Relaxed structures: Hg3ZnSTe3

In Hg3ZnSTe3, every Hg atom was replaced by Be, Mg or Pb. Each began in the structure of Hg3ZnSTe3, and the atoms and the lattice relaxed within its symmetry.

Hg3ZnSTe3 (R3m), relaxed in PBEsol (our DFT code):
{"group": "R3m", "cell": {"a": 8.816, "c": 10.786}, "sites": [["Hg", "9b", 0.1698, 0.3397, 0.8451], ["S", "3a", 0, 0, 0.2526], ["Te", "9b", 0.0249, 0.5125, 0.2481], ["Zn", "3a", 0, 0, 0.4677]]}

Hg3ZnSTe3 (R3m), relaxed in TPSSh (VASP):
{"group": "R3m", "cell": {"a": 8.917, "c": 10.954}, "sites": [["Hg", "9b", 0.001, 0.5005, 0.4865], ["S", "3a", 0, 0, 0.7489], ["Te", "9b", 0.1803, 0.3605, 0.0852], ["Zn", "3a", 0, 0, 0.5361]]}

Hg3ZnSTe3 (R3m), relaxed in LDA (CP2K):
{"group": "R3m", "cell": {"a": 8.77, "c": 10.7}, "sites": [["Hg", "9b", 0.1719, 0.3437, 0.8437], ["S", "3a", 0, 0, 0.2552], ["Te", "9b", 0.023, 0.5115, 0.2474], ["Zn", "3a", 0, 0, 0.4715]]}

Be3ZnSTe3 (R3m), relaxed in PBEsol (our DFT code):
{"group": "R3m", "cell": {"a": 7.822, "c": 9.621}, "sites": [["Be", "9b", 0.0243, 0.5121, 0.4942], ["S", "3a", 0, 0, 0.7625], ["Te", "9b", 0.0133, 0.5067, 0.7456], ["Zn", "3a", 0, 0, 0.5181]]}

Be3ZnSTe3 (R3m), relaxed in r2SCAN (our DFT code):
{"group": "R3m", "cell": {"a": 7.89, "c": 9.705}, "sites": [["Be", "9b", 0.0238, 0.5119, 0.4945], ["S", "3a", 0, 0, 0.7621], ["Te", "9b", 0.0127, 0.5063, 0.7457], ["Zn", "3a", 0, 0, 0.5175]]}

Mg3ZnSTe3 (R3m), relaxed in HSE06 (our DFT code):
{"group": "R3m", "cell": {"a": 8.778, "c": 10.633}, "sites": [["Mg", "9b", 0.1797, 0.3594, 0.8395], ["S", "3a", 0, 0, 0.257], ["Te", "9b", 0.0066, 0.5033, 0.2455], ["Zn", "3a", 0, 0, 0.488]]}

Pb3ZnSTe3 (R3m), relaxed in TPSSh (VASP):
{"group": "R3m", "cell": {"a": 8.726, "c": 13.356}, "sites": [["Pb", "9b", 0.055, 0.5275, 0.5065], ["S", "3a", 0, 0, 0.6898], ["Te", "9b", 0.1755, 0.3509, 0.0912], ["Zn", "3a", 0, 0, 0.5174]]}

Pb3ZnSTe3 (R3m), relaxed in HSE06 (our DFT code):
{"group": "R3m", "cell": {"a": 8.758, "c": 13.332}, "sites": [["Pb", "9b", 0.0519, 0.5259, 0.5051], ["S", "3a", 0, 0, 0.6916], ["Te", "9b", 0.1756, 0.3512, 0.0915], ["Zn", "3a", 0, 0, 0.5186]]}

Pb3ZnSTe3 (R3m), relaxed in LDA (CP2K):
{"group": "R3m", "cell": {"a": 8.439, "c": 13.103}, "sites": [["Pb", "9b", 0.0576, 0.5288, 0.5084], ["S", "3a", 0, 0, 0.6893], ["Te", "9b", 0.1749, 0.3498, 0.0894], ["Zn", "3a", 0, 0, 0.5173]]}

Pb3ZnSTe3 (R3m), held on the lattice of Hg3ZnSTe3, relaxed in PBEsol (our DFT code):
{"group": "R3m", "cell": {"a": 8.819, "c": 10.786}, "sites": [["Pb", "9b", 0.0275, 0.5137, 0.5279], ["S", "3a", 0, 0, 0.2182], ["Te", "9b", 0.0852, 0.5426, 0.259], ["Zn", "3a", 0, 0, 0.4211]]}

Pb3ZnSTe3 (R3m), held on the lattice of Hg3ZnSTe3, relaxed in HSE06 (our DFT code):
{"group": "R3m", "cell": {"a": 8.902, "c": 10.897}, "sites": [["Pb", "9b", 0.0085, 0.5043, 0.5191], ["S", "3a", 0, 0, 0.2395], ["Te", "9b", 0.0692, 0.5346, 0.2544], ["Zn", "3a", 0, 0, 0.4401]]}
